Li2TaNbN4 (C2/m)

The starting structure is that of NaTaN2 (R-3m), with Na replaced by Li and half of the Ta replaced by Nb in one ordered arrangement.

The geometry is from LDA (VASP, 520 eV cutoff) under symmetry constraints. Single-point runs followed with the hybrid PBE0@PBE (GPAW). Values from the machine-learned potential MACE-MPA-0 follow a separate relaxation.

Computing times, on virtual CPUs of a shared server
Method | k-points | One run
LDA (VASP) | 9×9×5 | not given
PBE0@PBE (GPAW) | 5×5×3 | 8.3 min on 2 CPUs
MACE-MPA-0 | n/a | under 1 s on 1 CPU
One run is the wall time to compute the 8-atom cell from scratch, at fixed geometry with those k-points, plus any analysis of its bands, orbitals and charges, which differs between methods.

The PBE0@PBE k-mesh misses a band edge, which was reached by a step of 0.08 eV along the LDA bands.

The crystal is monoclinic (C2/m). Its primitive cell in extended XYZ format, in Å:
8
Lattice="5.021 -1.5265 -0.0878 5.021 1.5265 -0.0878 -0.836 0 5.2208" pbc="T T T"
Li 7.321 0 1.17
Li 1.885 0 3.875
N 0.809 0 1.916
N 3.796 0 0.61
N 5.41 0 4.436
N 8.397 0 3.129
Nb 0 0 0
Ta 4.603 0 2.523

Li has 6 N at 2.23 Å; Ta has 6 N at 2.08 Å; Nb has 6 N at 2.08 Å.

Property | LDA | PBE0@PBE | MACE-MPA-0
Band gap (eV) | 0.91 | 2.68 | n/a
Formation energy (eV/atom) | −1.308 | n/a | −0.996
Volume per atom (Å³) | 9.98 | n/a | 10.66
Bulk modulus (GPa) | 157 | n/a | 136
Shear modulus (GPa) | 107 | n/a | 91
Debye temperature from elasticity (K) | 592 | n/a | 552
Highest TO phonon at Γ (cm⁻¹) | 714 | n/a | 634

In LDA the gap is indirect; the valence edge is mainly N p; the conduction edge is mainly Nb d and N p.

At 0 K, LDA finds a vibration that is very soft or unstable.